Relaxed structures: Sr2ScO3Cl

Films of Sr2ScO3Cl with (100) faces were cut to different thicknesses. Each has the bulk's composition, and bare surfaces. The in-plane lattice was held at the bulk's, and all atoms relaxed.

Sr2ScO3Cl (P4/nmm), relaxed in PBEsol (VASP):
{"group": "P4/nmm", "origin": 2, "cell": {"a": 4.063, "c": 13.985}, "sites": [["Cl", "2c", 0.25, 0.25, 0.4258], ["O", "2c", 0.25, 0.25, 0.0741], ["O", "4f", 0.25, 0.75, 0.2382], ["Sc", "2c", 0.25, 0.25, 0.2151], ["Sr", "2c", 0.25, 0.25, 0.651], ["Sr", "2c", 0.25, 0.25, 0.9035]]}

The (100) surface of Sr2ScO3Cl (P4/nmm), 4.1 Å film, relaxed in HSE06 (VASP):
14
Lattice="4.0859 0 0 0 14.1781 0 0 0 15.0314" pbc="T T F"
O 0 11.101 5.795
Cl 2.043 7.532 5.942
Sc 2.043 11.421 5.989
O 2.043 13.26 6.693
Sr 2.043 1.454 7.068
O 0 3.587 7.266
Sr 0 9.118 7.396
Sr 2.043 5.06 7.635
O 2.043 10.591 7.765
Sr 0 12.724 7.964
O 0 0.918 8.339
Sc 0 2.757 9.042
Cl 0 6.646 9.09
O 2.043 3.077 9.236

The (100) surface of Sr2ScO3Cl (P4/nmm), 4.1 Å film, relaxed in PBEsol (VASP):
14
Lattice="4.0628 0 0 0 13.9846 0 0 0 15.0314" pbc="T T F"
O 0 10.873 5.934
Cl 2.031 7.571 5.99
Sc 2.031 11.187 6.097
O 2.031 13.047 6.732
Sr 2.031 1.434 7.015
O 0 3.534 7.111
Sr 2.031 4.999 7.46
Sr 0 8.985 7.571
O 2.031 10.451 7.921
Sr 0 12.551 8.017
O 0 0.937 8.3
Sc 0 2.798 8.935
Cl 0 6.414 9.041
O 2.031 3.112 9.098

The (100) surface of Sr2ScO3Cl (P4/nmm), 4.1 Å film, relaxed in r2SCAN (VASP):
14
Lattice="4.0903 0 0 0 14.1303 0 0 0 15.0314" pbc="T T F"
O 0 11 5.918
Cl 2.045 7.638 5.975
Sc 2.045 11.317 6.083
O 2.045 13.186 6.719
Sr 2.045 1.444 7.011
O 0 3.563 7.118
Sr 2.045 5.044 7.47
Sr 0 9.086 7.561
O 2.045 10.568 7.913
Sr 0 12.686 8.021
O 0 0.944 8.312
Sc 0 2.813 8.949
O 2.045 3.131 9.113
Cl 0 6.492 9.056

The (100) surface of Sr2ScO3Cl (P4/nmm), 6.1 Å film, relaxed in HSE06 (VASP):
21
Lattice="4.0859 0 0 0 14.1781 0 0 0 17.0629" pbc="T T F"
O 0 3.4 6.432
Cl 2.043 7.861 6.389
Sr 2.043 4.919 6.518
O 0 10.927 6.551
Sc 2.043 11.256 6.601
Sr 2.043 1.325 6.777
O 2.043 13.198 6.888
O 0 1.184 8.531
Sc 0 3.179 8.531
O 2.043 3.376 8.531
Cl 0 5.909 8.531
Sr 0 9.186 8.531
O 2.043 10.694 8.531
Sr 0 12.835 8.531
O 2.043 13.198 10.175
Sr 2.043 1.325 10.286
Sr 2.043 4.919 10.545
O 0 10.927 10.512
Sc 2.043 11.256 10.461
O 0 3.4 10.631
Cl 2.043 7.861 10.674

The (100) surface of Sr2ScO3Cl (P4/nmm), 6.1 Å film, relaxed in PBEsol (VASP):
21
Lattice="4.0628 0 0 0 13.9846 0 0 0 17.0629" pbc="T T F"
O 0 3.369 6.438
Cl 2.031 7.792 6.431
Sr 2.031 4.877 6.535
O 0 10.739 6.565
Sc 2.031 11.067 6.599
Sr 2.031 1.313 6.787
O 2.031 13.008 6.898
O 0 1.16 8.531
Sc 0 3.149 8.531
O 2.031 3.358 8.531
Cl 0 5.859 8.531
Sr 0 9.037 8.531
O 2.031 10.546 8.531
Sr 0 12.626 8.531
O 2.031 13.008 10.164
Sr 2.031 1.313 10.276
Sr 2.031 4.877 10.528
O 0 10.739 10.498
Sc 2.031 11.067 10.464
O 0 3.369 10.625
Cl 2.031 7.792 10.632

The (100) surface of Sr2ScO3Cl (P4/nmm), 6.1 Å film, relaxed in r2SCAN (VASP):
21
Lattice="4.0903 0 0 0 14.1303 0 0 0 17.0629" pbc="T T F"
O 0 3.396 6.427
Cl 2.045 7.873 6.4
Sr 2.045 4.92 6.514
O 0 10.867 6.551
Sc 2.045 11.192 6.589
Sr 2.045 1.322 6.772
O 2.045 13.143 6.888
O 0 1.178 8.531
Sc 0 3.176 8.531
O 2.045 3.383 8.531
Cl 0 5.91 8.531
Sr 0 9.135 8.531
O 2.045 10.654 8.531
Sr 0 12.766 8.531
O 2.045 13.143 10.175
Sr 2.045 1.322 10.29
Sr 2.045 4.92 10.549
O 0 10.867 10.512
Sc 2.045 11.192 10.474
O 0 3.396 10.636
Cl 2.045 7.873 10.663

The (100) surface of Sr2ScO3Cl (P4/nmm), 8.1 Å film, relaxed in HSE06 (VASP):
28
Lattice="4.0859 0 0 0 14.1781 0 0 0 19.0943" pbc="T T F"
Cl 2.043 7.85 6.186
O 0 11.122 6.272
Sc 2.043 11.473 6.404
O 0 3.468 6.681
Sr 2.043 4.973 6.81
Sr 2.043 1.517 6.99
O 2.043 13.336 6.959
Sr 0 9.227 7.99
O 2.043 10.7 8.236
Sr 0 12.923 8.433
O 0 1.206 8.635
Cl 0 6.002 8.747
Sc 0 3.208 8.782
O 2.043 3.409 8.779
Cl 2.043 8.176 10.347
O 0 10.769 10.315
Sc 2.043 10.97 10.312
O 2.043 12.972 10.46
Sr 2.043 1.255 10.662
O 0 3.478 10.858
Sr 2.043 4.951 11.104
O 0 0.842 12.135
Sr 0 12.661 12.104
Sr 0 9.206 12.285
O 2.043 10.71 12.413
Sc 0 2.705 12.69
O 2.043 3.056 12.823
Cl 0 6.328 12.909

The (100) surface of Sr2ScO3Cl (P4/nmm), 8.1 Å film, relaxed in PBEsol (VASP):
28
Lattice="4.0628 0 0 0 13.9846 0 0 0 19.0943" pbc="T T F"
Cl 2.031 7.789 6.226
O 0 10.923 6.313
Sc 2.031 11.268 6.421
O 0 3.44 6.667
Sr 2.031 4.931 6.804
Sr 2.031 1.493 6.993
O 2.031 13.134 6.976
Sr 0 9.071 8.046
O 2.031 10.545 8.269
Sr 0 12.713 8.437
O 0 1.183 8.615
Cl 0 5.948 8.736
Sc 0 3.179 8.763
O 2.031 3.395 8.766
O 0 10.589 10.328
Sc 2.031 10.806 10.332
Cl 2.031 8.036 10.359
O 2.031 12.802 10.479
Sr 2.031 1.272 10.658
O 0 3.44 10.825
Sr 2.031 4.914 11.048
O 0 0.851 12.118
Sr 0 12.491 12.102
Sr 0 9.054 12.29
O 2.031 10.545 12.428
Sc 0 2.717 12.673
O 2.031 3.061 12.782
Cl 0 6.196 12.868

The (100) surface of Sr2ScO3Cl (P4/nmm), 8.1 Å film, relaxed in r2SCAN (VASP):
28
Lattice="4.0903 0 0 0 14.1303 0 0 0 19.0943" pbc="T T F"
Cl 2.045 7.865 6.195
O 0 11.054 6.302
Sc 2.045 11.4 6.416
O 0 3.462 6.639
Sr 2.045 4.968 6.765
Sr 2.045 1.504 6.966
O 2.045 13.274 6.967
Sr 0 9.172 8.039
O 2.045 10.658 8.271
Sr 0 12.854 8.446
O 0 1.201 8.617
Sc 0 3.21 8.75
O 2.045 3.419 8.746
Cl 0 5.999 8.72
O 0 10.711 10.348
Sc 2.045 10.921 10.345
Cl 2.045 8.131 10.375
O 2.045 12.929 10.477
Sr 2.045 1.276 10.648
O 0 3.472 10.824
Sr 2.045 4.958 11.056
O 0 0.856 12.127
Sr 0 12.627 12.128
Sr 0 9.162 12.33
O 2.045 10.669 12.456
Sc 0 2.731 12.678
O 2.045 3.076 12.793
Cl 0 6.266 12.899

The (100) surface of Sr2ScO3Cl (P4/nmm), 10.2 Å film, relaxed in HSE06 (VASP):
35
Lattice="4.0859 0 0 0 14.1781 0 0 0 21.1257" pbc="T T F"
Cl 2.043 7.876 6.297
O 0 3.381 6.442
Sr 2.043 4.885 6.523
O 0 10.98 6.51
Sc 2.043 11.308 6.607
Sr 2.043 1.33 6.878
O 2.043 13.207 7.045
Sr 0 9.181 8.309
Sc 0 3.145 8.534
O 2.043 3.387 8.52
Cl 0 5.971 8.501
O 2.043 10.67 8.492
O 0 1.151 8.574
Sr 0 12.813 8.607
Sr 2.043 1.318 10.563
O 0 3.466 10.563
Sr 2.043 5.007 10.563
Cl 2.043 8.108 10.563
O 0 10.811 10.563
Sc 2.043 11.034 10.563
O 2.043 13.065 10.563
Sr 0 12.813 12.519
O 0 1.151 12.552
Sc 0 3.145 12.592
O 2.043 3.387 12.606
Cl 0 5.971 12.624
O 2.043 10.67 12.634
Sr 0 9.181 12.817
O 2.043 13.207 14.081
Sr 2.043 1.33 14.247
Sc 2.043 11.308 14.518
Sr 2.043 4.885 14.603
O 0 10.98 14.616
O 0 3.381 14.684
Cl 2.043 7.876 14.829

The (100) surface of Sr2ScO3Cl (P4/nmm), 10.2 Å film, relaxed in PBEsol (VASP):
35
Lattice="4.0628 0 0 0 13.9846 0 0 0 21.1257" pbc="T T F"
Cl 2.031 7.807 6.35
O 0 3.362 6.451
Sr 2.031 4.852 6.548
O 0 10.792 6.537
Sc 2.031 11.113 6.614
Sr 2.031 1.318 6.891
O 2.031 13.014 7.06
Sr 0 9.033 8.348
Sc 0 3.117 8.535
O 2.031 3.366 8.531
Cl 0 5.912 8.519
O 2.031 10.518 8.506
O 0 1.128 8.564
Sr 0 12.614 8.603
Sr 2.031 1.319 10.563
O 0 3.415 10.563
Sr 2.031 4.956 10.563
Cl 2.031 7.982 10.563
O 0 10.622 10.563
Sc 2.031 10.873 10.563
O 2.031 12.892 10.563
Sr 0 12.614 12.522
O 0 1.128 12.561
Sc 0 3.117 12.591
O 2.031 3.366 12.594
Cl 0 5.912 12.606
O 2.031 10.518 12.619
Sr 0 9.033 12.778
O 2.031 13.014 14.066
Sr 2.031 1.318 14.235
Sc 2.031 11.113 14.512
Sr 2.031 4.852 14.578
O 0 10.792 14.589
O 0 3.362 14.675
Cl 2.031 7.807 14.775

The (100) surface of Sr2ScO3Cl (P4/nmm), 10.2 Å film, relaxed in r2SCAN (VASP):
35
Lattice="4.0903 0 0 0 14.1303 0 0 0 21.1257" pbc="T T F"
Cl 2.045 7.882 6.302
O 0 3.374 6.427
Sr 2.045 4.886 6.512
O 0 10.926 6.509
Sc 2.045 11.25 6.592
Sr 2.045 1.331 6.865
O 2.045 13.157 7.041
Sr 0 9.134 8.319
Sc 0 3.142 8.528
O 2.045 3.39 8.515
Cl 0 5.964 8.497
O 2.045 10.631 8.491
O 0 1.145 8.571
Sr 0 12.753 8.602
Sr 2.045 1.322 10.563
O 0 3.457 10.563
Sr 2.045 5.003 10.563
Cl 2.045 8.074 10.563
O 0 10.749 10.563
Sc 2.045 10.984 10.563
O 2.045 13.018 10.563
Sr 0 12.753 12.524
O 0 1.145 12.555
Sc 0 3.142 12.598
O 2.045 3.39 12.61
Cl 0 5.964 12.629
O 2.045 10.631 12.635
Sr 0 9.134 12.806
O 2.045 13.157 14.085
Sr 2.045 1.331 14.26
Sc 2.045 11.25 14.534
Sr 2.045 4.886 14.614
O 0 10.926 14.617
O 0 3.374 14.699
Cl 2.045 7.882 14.823
